Relaxed structures: Nb2Mo2O11

In Nb2Mo2O11, one Mo atom in 4 was replaced by V, Ta or W. All runs used one cell of 30 atoms, in which the atoms and the lattice relaxed.

Nb2Mo2O11 (R-3m), relaxed in r2SCAN+D3(BJ):
{"group": "R-3m", "cell": {"a": 5.644, "c": 25.087}, "sites": [["Mo", "6c", 0, 0, 0.1152], ["Nb", "6c", 0, 0, 0.3728], ["O", "6c", 0, 0, 0.183], ["O", "9e", 0, 0.5, 0], ["O", "18h", 0.0098, 0.5049, 0.2424]]}

Nb2Mo2O11 (R-3m), relaxed in r2SCAN+D3(BJ)-ATM:
{"group": "R-3m", "cell": {"a": 5.645, "c": 25.201}, "sites": [["Mo", "6c", 0, 0, 0.1148], ["Nb", "6c", 0, 0, 0.3726], ["O", "6c", 0, 0, 0.1823], ["O", "9e", 0, 0.5, 0], ["O", "18h", 0.0097, 0.5048, 0.2428]]}

V substituting for Mo in Nb2Mo2O11 (R-3m), 1 in 4, spin-polarized, relaxed in r2SCAN+D3(BJ):
30
Lattice="-5.6343 0 0 2.8172 -4.8795 0 0 3.253 16.5506" pbc="T T T"
O -1.408 -2.44 0.049
O 1.408 -2.44 0.049
O -2.817 0 0.049
Nb -2.817 -1.626 1.044
O -2.817 -3.202 2.336
O -4.181 -0.839 2.336
O -1.453 -0.839 2.336
Mo 0 0 2.947
O 0 -3.253 3.777
O 0 0 4.642
V 0 -3.253 5.392
O -1.421 -2.433 5.975
O 1.421 -2.433 5.975
O -2.817 -0.014 5.975
Nb -2.817 -1.626 7.099
O -2.817 -3.247 8.211
O -4.221 -0.816 8.211
O -1.413 -0.816 8.211
Nb 0 0 9.182
O 0 -1.579 10.491
O -4.267 0.79 10.491
O -1.368 0.79 10.491
Mo -2.817 1.626 11.108
O -2.817 -1.626 11.999
O -2.817 1.626 12.81
Mo -2.817 -1.626 13.701
O -1.366 -0.789 14.312
O 1.366 -0.789 14.312
O 0 1.578 14.312
Nb 0 0 15.61

V substituting for Mo in Nb2Mo2O11 (R-3m), 1 in 4, spin-polarized, relaxed in rVV10:
30
Lattice="-5.6998 0 0 2.8499 -4.9361 0 0 3.2908 16.5907" pbc="T T T"
O -1.425 -2.468 0.05
O 1.425 -2.468 0.05
O -2.85 0 0.05
Nb -2.85 -1.645 1.058
O -2.85 -3.239 2.361
O -4.23 -0.849 2.361
O -1.47 -0.849 2.361
Mo 0 0 2.979
O 0 -3.291 3.745
O 0 0 4.696
V 0 -3.291 5.38
O -1.438 -2.461 5.97
O 1.438 -2.461 5.97
O -2.85 -0.015 5.97
Nb -2.85 -1.645 7.097
O -2.85 -3.285 8.231
O -4.27 -0.826 8.231
O -1.43 -0.826 8.231
Nb 0 0 9.205
O 0 -1.597 10.535
O -4.317 0.798 10.535
O -1.383 0.798 10.535
Mo -2.85 1.645 11.156
O -2.85 -1.645 11.989
O -2.85 1.645 12.882
Mo -2.85 -1.645 13.714
O -1.382 -0.798 14.331
O 1.382 -0.798 14.331
O 0 1.595 14.331
Nb 0 0 15.641

V substituting for Mo in Nb2Mo2O11 (R-3m), 1 in 4, spin-polarized, relaxed in r2SCAN+D3(BJ)-ATM:
30
Lattice="-5.6355 0 0 2.8177 -4.8805 0 0 3.2536 16.6364" pbc="T T T"
O -1.409 -2.44 0.046
O 1.409 -2.44 0.046
O -2.818 0 0.046
Nb -2.818 -1.627 1.042
O -2.818 -3.203 2.334
O -4.183 -0.839 2.334
O -1.453 -0.839 2.334
Mo 0 0 2.947
O 0 -3.254 3.82
O 0 0 4.642
V 0 -3.254 5.435
O -1.421 -2.433 6.02
O 1.421 -2.433 6.02
O -2.818 -0.014 6.02
Nb -2.818 -1.627 7.144
O -2.818 -3.248 8.257
O -4.222 -0.816 8.257
O -1.414 -0.816 8.257
Nb 0 0 9.228
O 0 -1.58 10.538
O -4.267 0.79 10.538
O -1.368 0.79 10.538
Mo -2.818 1.627 11.156
O -2.818 -1.627 12.079
O -2.818 1.627 12.858
Mo -2.818 -1.627 13.781
O -1.367 -0.789 14.394
O 1.367 -0.789 14.394
O 0 1.579 14.394
Nb 0 0 15.692

Ta substituting for Mo in Nb2Mo2O11 (R-3m), 1 in 4, spin-polarized, relaxed in r2SCAN+D3(BJ):
30
Lattice="-5.6552 0 0 2.8276 -4.8975 0 0 3.265 16.7801" pbc="T T T"
Nb -2.828 -1.633 0.965
O -2.828 -3.219 2.264
O -4.202 -0.839 2.264
O -1.454 -0.839 2.264
Mo 0 0 2.867
O 0 -3.265 3.634
O 0 0 4.573
Ta 0 -3.265 5.469
O -1.49 -2.405 6.132
O 1.49 -2.405 6.132
O -2.828 -0.088 6.132
Nb -2.828 -1.633 7.393
O -1.41 -0.814 8.426
O 1.41 -0.814 8.426
O 0 1.628 8.426
Nb 0 0 9.4
O 0 -1.588 10.707
O -4.28 0.794 10.707
O -1.375 0.794 10.707
Mo -2.828 1.633 11.312
O -2.828 -1.633 12.191
O -2.828 1.633 13.017
Mo -2.828 -1.633 13.888
O -1.373 -0.793 14.497
O 1.373 -0.793 14.497
O 0 1.586 14.497
Nb 0 0 15.775
O 0 -1.632 16.769
O -4.242 0.816 16.769
O -1.413 0.816 16.769

Ta substituting for Mo in Nb2Mo2O11 (R-3m), 1 in 4, spin-polarized, relaxed in rVV10:
30
Lattice="-5.7224 0 0 2.8612 -4.9557 0 0 3.3038 16.8029" pbc="T T T"
Nb -2.861 -1.652 0.982
O -2.861 -3.257 2.291
O -4.251 -0.849 2.291
O -1.471 -0.849 2.291
Mo 0 0 2.9
O 0 -3.304 3.597
O 0 0 4.629
Ta 0 -3.304 5.44
O -1.51 -2.432 6.12
O 1.51 -2.432 6.12
O -2.861 -0.091 6.12
Nb -2.861 -1.652 7.373
O -1.427 -0.824 8.434
O 1.427 -0.824 8.434
O 0 1.648 8.434
Nb 0 0 9.416
O 0 -1.606 10.737
O -4.331 0.803 10.737
O -1.391 0.803 10.737
Mo -2.861 1.652 11.348
O -2.861 -1.652 12.168
O -2.861 1.652 13.075
Mo -2.861 -1.652 13.889
O -1.389 -0.802 14.501
O 1.389 -0.802 14.501
O 0 1.604 14.501
Nb 0 0 15.794
O 0 -1.652 16.796
O -4.292 0.826 16.796
O -1.431 0.826 16.796

Ta substituting for Mo in Nb2Mo2O11 (R-3m), 1 in 4, spin-polarized, relaxed in r2SCAN+D3(BJ)-ATM:
30
Lattice="-5.6565 0 0 2.8282 -4.8987 0 0 3.2658 16.8578" pbc="T T T"
Nb -2.828 -1.633 0.965
O -2.828 -3.221 2.265
O -4.203 -0.839 2.265
O -1.453 -0.839 2.265
Mo 0 0 2.869
O 0 -3.266 3.671
O 0 0 4.576
Ta 0 -3.266 5.505
O -1.49 -2.405 6.171
O 1.49 -2.405 6.171
O -2.828 -0.088 6.171
Nb -2.828 -1.633 7.431
O -1.411 -0.814 8.465
O 1.411 -0.814 8.465
O 0 1.629 8.465
Nb 0 0 9.44
O 0 -1.589 10.747
O -4.281 0.794 10.747
O -1.376 0.794 10.747
Mo -2.828 1.633 11.353
O -2.828 -1.633 12.266
O -2.828 1.633 13.058
Mo -2.828 -1.633 13.963
O -1.374 -0.793 14.574
O 1.374 -0.793 14.574
O 0 1.587 14.574
Nb 0 0 15.852
O 0 -1.633 16.847
O -4.243 0.816 16.847
O -1.414 0.816 16.847

W substituting for Mo in Nb2Mo2O11 (R-3m), 1 in 4, relaxed in r2SCAN+D3(BJ):
30
Lattice="-5.6451 0 0 2.8225 -4.8888 0 0 3.2592 16.7356" pbc="T T T"
Nb -2.823 -1.63 0.986
O -2.823 -3.213 2.275
O -4.194 -0.838 2.275
O -1.451 -0.838 2.275
Mo 0 0 2.886
O 0 -3.259 3.756
O 0 0 4.589
W 0 -3.259 5.477
O -1.457 -2.418 6.091
O 1.457 -2.418 6.091
O -2.823 -0.053 6.091
Nb -2.823 -1.63 7.387
O -1.411 -0.815 8.374
O 1.411 -0.815 8.374
O 0 1.629 8.374
Nb 0 0 9.365
O 0 -1.582 10.654
O -4.275 0.791 10.654
O -1.37 0.791 10.654
Mo -2.823 1.63 11.264
O -2.823 -1.63 12.142
O -2.823 1.63 12.964
Mo -2.823 -1.63 13.844
O -1.37 -0.791 14.451
O 1.37 -0.791 14.451
O 0 1.582 14.451
Nb 0 0 15.745
O -4.233 0.815 16.731
O -1.412 0.815 16.731
O -2.823 3.259 16.731

W substituting for Mo in Nb2Mo2O11 (R-3m), 1 in 4, relaxed in rVV10:
30
Lattice="-5.7108 0 0 2.8554 -4.9457 0 0 3.2971 16.7837" pbc="T T T"
Nb -2.855 -1.649 0.997
O -2.855 -3.25 2.299
O -4.242 -0.848 2.299
O -1.469 -0.848 2.299
Mo 0 0 2.914
O 0 -3.297 3.726
O 0 0 4.641
W 0 -3.297 5.472
O -1.476 -2.445 6.091
O 1.476 -2.445 6.091
O -2.855 -0.056 6.091
Nb -2.855 -1.649 7.401
O -1.427 -0.824 8.398
O 1.427 -0.824 8.398
O 0 1.648 8.398
Nb 0 0 9.4
O 0 -1.6 10.703
O -4.325 0.8 10.703
O -1.385 0.8 10.703
Mo -2.855 1.649 11.317
O -2.855 -1.649 12.138
O -2.855 1.649 13.041
Mo -2.855 -1.649 13.863
O -1.385 -0.8 14.476
O 1.385 -0.8 14.476
O 0 1.6 14.476
Nb 0 0 15.782
O -4.283 0.825 16.779
O -1.428 0.825 16.779
O -2.855 3.297 16.779

W substituting for Mo in Nb2Mo2O11 (R-3m), 1 in 4, relaxed in r2SCAN+D3(BJ)-ATM:
30
Lattice="-5.6465 0 0 2.8233 -4.89 0 0 3.26 16.8098" pbc="T T T"
Nb -2.823 -1.63 0.987
O -2.823 -3.214 2.276
O -4.195 -0.838 2.276
O -1.451 -0.838 2.276
Mo 0 0 2.889
O 0 -3.26 3.791
O 0 0 4.592
W 0 -3.26 5.512
O -1.457 -2.419 6.127
O 1.457 -2.419 6.127
O -2.823 -0.053 6.127
Nb -2.823 -1.63 7.424
O -1.411 -0.815 8.411
O 1.411 -0.815 8.411
O 0 1.63 8.411
Nb 0 0 9.402
O 0 -1.583 10.692
O -4.276 0.791 10.692
O -1.371 0.791 10.692
Mo -2.823 1.63 11.303
O -2.823 -1.63 12.214
O -2.823 1.63 13.003
Mo -2.823 -1.63 13.916
O -1.371 -0.791 14.525
O 1.371 -0.791 14.525
O 0 1.583 14.525
Nb 0 0 15.819
O -4.234 0.815 16.806
O -1.412 0.815 16.806
O -2.823 3.259 16.806
